Relaxed structures: Al5GaN6

One point defect at a time was put into Al5GaN6: N vacancy (site 2 of 3); Al vacancy (site 2 of 2); N interstitial. The perfect cell has 36 atoms. Its lattice was held, and the atoms relaxed.

A neutral N vacancy (site 2 of 3) in Al5GaN6 (P31m), 36-atom cell, spin-polarized, relaxed in PBEsol (VASP):
{"group": "R3", "cell": {"a": 9.369, "c": 15.075}, "sites": [["Al", "3a", 0, 0, 0.112], ["Al", "3a", 0, 0, 0.4456], ["Al", "3a", 0, 0, 0.7755], ["Al", "9b", 0.0001, 0.6669, 0.4453], ["Al", "9b", 0.1088, 0.8891, 0.6134], ["Al", "9b", 0.1093, 0.8888, 0.9451], ["Al", "9b", 0.11, 0.888, 0.2787], ["Ga", "9b", 0.0005, 0.3337, 0.1117], ["N", "3a", 0, 0, 0.3193], ["N", "3a", 0, 0, 0.9857], ["N", "9b", 0.0001, 0.6659, 0.6525], ["N", "9b", 0.0001, 0.3341, 0.6484], ["N", "9b", 0.1057, 0.8866, 0.4868], ["N", "9b", 0.1059, 0.8863, 0.1527], ["N", "9b", 0.1059, 0.8867, 0.8186]]}

A neutral Al vacancy (site 2 of 2) in Al5GaN6 (P31m), 36-atom cell, spin-polarized, relaxed in PBEsol (VASP):
{"group": "R3", "cell": {"a": 9.369, "c": 15.075}, "sites": [["Al", "3a", 0, 0, 0.113], ["Al", "3a", 0, 0, 0.7793], ["Al", "9b", 0.0008, 0.6694, 0.1108], ["Al", "9b", 0.109, 0.5555, 0.9463], ["Al", "9b", 0.1095, 0.8893, 0.6134], ["Al", "9b", 0.1097, 0.8883, 0.9451], ["Ga", "9b", 0.0003, 0.3357, 0.7776], ["N", "3a", 0, 0, 0.3056], ["N", "3a", 0, 0, 0.6532], ["N", "3a", 0, 0, 0.9859], ["N", "9b", 0, 0.3329, 0.9821], ["N", "9b", 0.0007, 0.6669, 0.6524], ["N", "9b", 0.0927, 0.5497, 0.1565], ["N", "9b", 0.1061, 0.8858, 0.8191], ["N", "9b", 0.1063, 0.8865, 0.1527]]}

A neutral N interstitial in Al5GaN6 (P31m), 36-atom cell, spin-polarized, relaxed in PBEsol (VASP):
37
Lattice="5.025 4.6847 2.7047 -5.025 0 5.4095 5.025 -4.6847 2.7047" pbc="T T T"
N -0.513 -0.04 1.748
Al 2.488 -0.014 1.806
N -2.495 -0.193 3.493
N 1.955 -3.16 3.634
Ga 5.044 -3.108 3.566
Al -0.092 -0.002 3.604
N 1.871 -0.014 3.598
Al 4.997 -0.007 3.601
N 1.88 3.109 3.591
Al 5.044 3.111 3.559
Al 2.487 -1.555 4.514
Al 7.478 -1.578 4.522
N 4.401 -1.53 4.53
Al 2.491 1.546 4.486
N -0.574 1.602 4.494
N 4.414 1.566 4.464
Al 7.437 1.6 4.521
N -0.513 -1.596 4.554
N -3.127 -1.559 6.26
Al 0.014 -1.589 6.339
Al 5.015 -1.55 6.313
N 1.908 -1.544 6.313
N 1.944 1.537 6.302
Ga 5.045 1.512 6.319
N -3.057 1.569 6.333
Ga -0.005 1.569 6.321
N 1.363 -4.251 6.572
Al 7.67 -0.063 7.06
N -0.772 -3.048 7.214
N -0.621 -0.039 7.225
Al 2.455 -0.015 7.192
N 4.337 -0.047 7.207
Al 2.647 2.97 7.25
N -0.691 3.129 7.239
Al 2.563 -3.038 7.256
N 1.899 0.002 9.018
Al 4.649 0.034 9.035
